Crystal record: Mg6Pt2Ag (P-3m1)

The starting structure is a calculated one from the Alexandria database (agm005749176).

Method
The geometry is from r2SCAN (our DFT code, 500 eV cutoff) under symmetry constraints. Values from PBEsol (our DFT code) and the machine-learned potential SevenNet-0 follow a separate relaxation.

Computing times, on virtual CPUs of a shared Intel Xeon server
Method | k-points | One run
r2SCAN (our DFT code) | 8×8×4 | 64 s on 1 CPU
r2SCAN (VASP) | 8×8×4 | not given
PBEsol (our DFT code) | 8×8×4 | 62 s on 1 CPU
HSE06 (our DFT code) | 8×8×4 | 1.7 min on 6 CPUs
SevenNet-0 | n/a | under 1 s on 1 CPU
One run is the wall time to compute the 9-atom cell from scratch, at fixed geometry with those k-points, plus any analysis of its bands, orbitals and charges, which differs between methods.

The density of states is a broadened average over interpolated bands, and can be 20% or more from the value at the Fermi level itself.

Properties
Property | r2SCAN | PBEsol | SevenNet-0
Formation energy (eV/atom) | −0.502 | −0.461 | −0.488
Volume per atom (Å³) | 17.60 | 17.45 | 17.86
Bulk modulus (GPa) | n/a | 75 | 75
Density of states at E_F (states/eV per atom) | 0.34 | 0.36 | n/a
Highest phonon at Γ (cm⁻¹) | n/a | 317 | 277

It has no band gap in r2SCAN. It has none in HSE06 either. The force field EAM disagrees on the volume per atom, giving 19.52 Å³.

Stability
At 0 K, SevenNet-0 finds a vibration that is very soft or unstable.

Structure
The crystal is trigonal (P-3m1). Its primitive cell in extended XYZ format, in Å:
9
Lattice="4.6067 0 0 -2.3034 3.9895 0 0 0 8.6176" pbc="T T T"
Mg 0 0 2.63
Mg 0 0 5.988
Mg 0 2.66 0.83
Mg 2.303 1.33 7.788
Mg 0 2.66 3.76
Mg 2.303 1.33 4.858
Ag 0 0 0
Pt 0 2.66 6.484
Pt 2.303 1.33 2.134